Relaxed structures: IrBiP

Films of IrBiP were cut with (001), (010) or (110) faces. Each has the bulk's composition, and bare surfaces. Indices refer to the conventional cell of the ordered crystal (P21/c). The in-plane lattice was held at the bulk's, and all atoms relaxed.

IrBiP (P21/c), relaxed in PBEsol (VASP):
{"group": "P2_1/c", "cell": {"a": 6.383, "b": 6.287, "c": 6.36, "beta": 112.76}, "sites": [["Bi", "4e", 0.3445, 0.6248, 0.1427], ["Ir", "4e", 0.1952, 0.0253, 0.1992], ["P", "4e", 0.144, 0.1413, 0.8315]]}

The (001) surface of IrBiP (P21/c), 8.8 Å film, relaxed in r2SCAN (VASP):
18
Lattice="6.4181 0 0 0 6.3156 0 0 0 20.1238" pbc="T T F"
Bi 5.792 0.791 6.281
P 2.597 2.229 6.791
Ir 0.642 3.274 6.977
Ir 3.349 0.248 7.514
P 1.229 5.447 7.547
Bi 4.439 3.967 7.62
Bi 0.57 2.323 9.465
P 3.816 0.891 9.62
Ir 1.717 6.149 9.779
Ir 4.464 2.991 10.345
P 2.365 4.049 10.504
Bi 5.611 5.481 10.658
Bi 1.743 0.81 12.503
P 4.952 2.289 12.577
Ir 2.832 3.406 12.609
Ir 5.539 0.116 13.147
P 3.584 5.386 13.333
Bi 0.389 3.948 13.843

The (001) surface of IrBiP (P21/c), 8.8 Å film, relaxed in PBEsol (VASP):
18
Lattice="6.3832 0 0 0 6.2867 0 0 0 20.1238" pbc="T T F"
Bi 5.776 0.822 6.476
P 2.58 2.237 6.819
Ir 0.611 3.238 7.016
Ir 3.325 0.237 7.512
P 1.261 5.383 7.532
Bi 4.42 3.969 7.639
Bi 0.563 2.306 9.508
P 3.79 0.896 9.628
Ir 1.715 6.116 9.762
Ir 4.433 2.973 10.362
P 2.357 4.04 10.496
Bi 5.585 5.449 10.616
Bi 1.728 0.825 12.485
P 4.887 2.239 12.592
Ir 2.823 3.38 12.612
Ir 5.536 0.094 13.108
P 3.567 5.38 13.305
Bi 0.372 3.965 13.648

The (010) surface of IrBiP (P21/c), 9.4 Å film, relaxed in r2SCAN (VASP):
18
Lattice="6.3898 0.0122 0 -2.468 5.9247 0 0 0 21.065" pbc="T T F"
Bi -0.011 2.118 6.444
P 2.022 5.078 6.473
Ir -0.012 4.779 7.419
Ir 4.009 1.08 7.648
Bi 3.878 3.856 8.026
P 1.707 0.878 8.235
P 5.024 0.849 9.612
Bi 0.66 3.868 9.818
Ir 0.785 1.159 10.394
Ir 3.137 4.778 10.671
Bi 3.262 2.069 11.247
P -1.103 5.088 11.453
P 2.215 5.058 12.83
Bi 0.043 2.081 13.039
Ir -0.087 4.857 13.417
Ir 3.934 1.158 13.646
P 1.9 0.858 14.592
Bi 3.932 3.819 14.621

The (010) surface of IrBiP (P21/c), 9.4 Å film, relaxed in PBEsol (VASP):
18
Lattice="6.3597 -0.0008 0 -2.4684 5.8866 0 0 0 21.065" pbc="T T F"
Bi -0.036 2.113 6.466
P 1.999 5.049 6.472
Ir -0.033 4.754 7.421
Ir 3.971 1.074 7.656
Bi 3.838 3.829 8.041
P 1.682 0.881 8.25
P 4.997 0.837 9.607
Bi 0.644 3.84 9.813
Ir 0.778 1.148 10.398
Ir 3.114 4.737 10.667
Bi 3.247 2.046 11.252
P -1.106 5.048 11.458
P 2.209 5.005 12.815
Bi 0.053 2.056 13.024
Ir -0.079 4.812 13.409
Ir 3.924 1.132 13.644
P 1.893 0.836 14.593
Bi 3.927 3.773 14.599

The (110) surface of IrBiP (P21/c), 8.6 Å film, relaxed in r2SCAN (VASP):
24
Lattice="6.3898 0.0084 0 -2.468 8.6595 0 0 0 21.3311" pbc="T T F"
Bi -0.117 3.659 6.391
Bi 0.646 6.631 7.213
Ir 3.113 8.017 7.525
P 1.309 0.025 7.618
Ir 4.105 3.207 7.957
P 1.799 3.581 8.385
P 4.591 1.071 8.495
Ir 2.342 1.394 9.136
P 5.055 4.567 9.412
Ir 0.826 5.307 9.737
Bi 3.281 6.542 9.744
Bi -0.067 1.468 10.542
Bi 0.079 7.766 10.789
Bi 3.12 2.701 11.587
Ir -0.814 3.928 11.594
P 1.347 4.676 11.919
Ir 4.06 7.848 12.195
P 1.811 8.171 12.836
P 4.603 5.661 12.946
Ir 2.297 6.036 13.374
P 1.171 0.55 13.713
Ir 3.288 1.225 13.806
Bi -0.634 2.603 14.118
Bi 0.129 5.575 14.94

The (110) surface of IrBiP (P21/c), 8.6 Å film, relaxed in PBEsol (VASP):
24
Lattice="6.3597 -0.0006 0 -2.4684 8.6125 0 0 0 21.3311" pbc="T T F"
Bi -0.14 3.629 6.415
Bi 0.622 6.577 7.242
Ir 3.063 7.932 7.534
P -1.184 8.609 7.646
Ir 4.059 3.176 7.962
P 1.771 3.564 8.397
P 4.551 1.043 8.489
Ir 2.315 1.38 9.135
P 5.018 4.53 9.41
Ir 0.813 5.271 9.747
Bi 3.263 6.501 9.769
Bi -0.081 1.453 10.54
Bi 0.08 7.727 10.791
Bi 3.096 2.679 11.562
Ir -0.814 3.909 11.584
P 1.34 4.65 11.921
Ir 4.044 7.799 12.196
P 1.808 8.137 12.842
P 4.587 5.616 12.934
Ir 2.3 6.004 13.369
P 1.183 0.571 13.685
Ir 3.296 1.248 13.797
Bi -0.622 2.603 14.089
Bi 0.139 5.552 14.916
